Relaxed structures: PtPdSi

One point defect at a time was put into PtPdSi: Si vacancy; Pd-on-Si antisite; Pt-on-Si antisite. The perfect cell has 24 atoms. Its lattice was held, and the atoms relaxed.

A neutral Si vacancy in PtPdSi (I-4m2), 24-atom cell, relaxed in PBEsol (VASP):
{"group": "I-4m2", "cell": {"a": 8.07, "c": 11.178}, "sites": [["Pd", "8i", 0, 0.2515, 0.1257], ["Pd", "8i", 0, 0.2583, 0.629], ["Pt", "8i", 0, 0.2488, 0.3757], ["Pt", "8i", 0, 0.2488, 0.8752], ["Si", "2c", 0, 0.5, 0.25], ["Si", "4e", 0, 0, 0.2506], ["Si", "8g", 0.2496, 0.2496, 0.5]]}

A neutral Pd-on-Si antisite in PtPdSi (I-4m2), 24-atom cell, relaxed in PBEsol (VASP):
{"group": "I-4m2", "cell": {"a": 8.07, "c": 11.178}, "sites": [["Pd", "2a", 0, 0, 0], ["Pd", "8i", 0, 0.2474, 0.3759], ["Pd", "8i", 0, 0.2626, 0.8706], ["Pt", "8i", 0, 0.2465, 0.6239], ["Pt", "8i", 0, 0.2623, 0.1296], ["Si", "2b", 0, 0, 0.5], ["Si", "4f", 0, 0.5, 0.5002], ["Si", "8h", 0.2499, 0.2501, 0.75]]}

A neutral Pt-on-Si antisite in PtPdSi (I-4m2), 24-atom cell, relaxed in PBEsol (VASP):
{"group": "I-4m2", "cell": {"a": 8.07, "c": 11.178}, "sites": [["Pd", "8i", 0, 0.2477, 0.3757], ["Pd", "8i", 0, 0.2643, 0.8699], ["Pt", "2a", 0, 0, 0], ["Pt", "8i", 0, 0.2459, 0.6237], ["Pt", "8i", 0, 0.2626, 0.1296], ["Si", "2b", 0, 0, 0.5], ["Si", "4f", 0, 0.5, 0.5001], ["Si", "8h", 0.2499, 0.2501, 0.75]]}
